Monoclinic In2GaAlTe4 from first principles

The starting structure is a calculated one from the Alexandria database (agm004786856).

Our DFT code relaxed the cell in HSE06, with our DFT code's soft PAW datasets, plane waves to 420 eV, Gaussian smearing of 0.02 eV. That geometry also served for G0W0@HSE06 (VASP). A copy was also relaxed with r2SCAN (our DFT code).

Computing times, on virtual CPUs of a shared AMD EPYC server
Method | k-points | One run
HSE06 (our DFT code) | 5×5×5 | 77 s on 6 CPUs
r2SCAN (our DFT code) | 5×5×5 | 2.3 min on 1 CPU
MN15-L (VASP) | 5×5×5 | not given
DD-RSH-CAM+SOC (our DFT code) | 3×3×3 | 5.1 min on 4 CPUs
G0W0@HSE06 (VASP) | 3×3×3 | not given
evGW0@r2SCAN (VASP) | 3×3×3 | not given
One run is the wall time to compute the 8-atom cell from scratch, at fixed geometry with those k-points, plus any analysis of its bands, orbitals and charges, which differs between methods. One run of DD-RSH-CAM+SOC (our DFT code) leaves out the run for its permittivity.

The G0W0@HSE06 k-mesh misses a band edge, which was reached by a step of 0.11 eV along the r2SCAN bands. Spin-orbit coupling is left out of the properties listed below, though the crystal holds Te.

The crystal is monoclinic (C2). Its primitive cell in extended XYZ format, in Å:
8
Lattice="4.7912 -5.067 0.0011 4.7912 5.067 0.0011 -4.7839 0 5.6647" pbc="T T T"
Al 2.399 1.701 2.833
Ga 4.791 -0.843 0.001
In 4.791 5.046 0.001
In 2.399 -2.537 2.833
Te 4.594 0.321 2.383
Te 0.204 0.321 3.284
Te -2.201 -2.229 5.204
Te 6.999 -2.229 0.463

Property | Method and value
Band gap (eV) | HSE06 gives 1.14, G0W0@HSE06 gives 1.39, r2SCAN gives 0.73
Formation energy (eV/atom) | HSE06 gives −0.363, r2SCAN gives −0.352
Volume per atom (Å³) | HSE06 gives 34.39, r2SCAN gives 33.76
Harmonic-mean electron mass (m_e) | r2SCAN gives 0.335

In HSE06 the gap is indirect. The self-consistent evGW0@r2SCAN in the program VASP gives a band gap of 1.37 eV. Local-orbital LDA in the program CP2K disagrees on the band gap, giving 0.07 eV. PBEsol in our DFT code disagrees on the band gap, giving 0.18 eV.

At 0 K, HSE06 finds no imaginary vibration at the zone centre, though PBEsol in our DFT code finds almost no stiffness against one strain.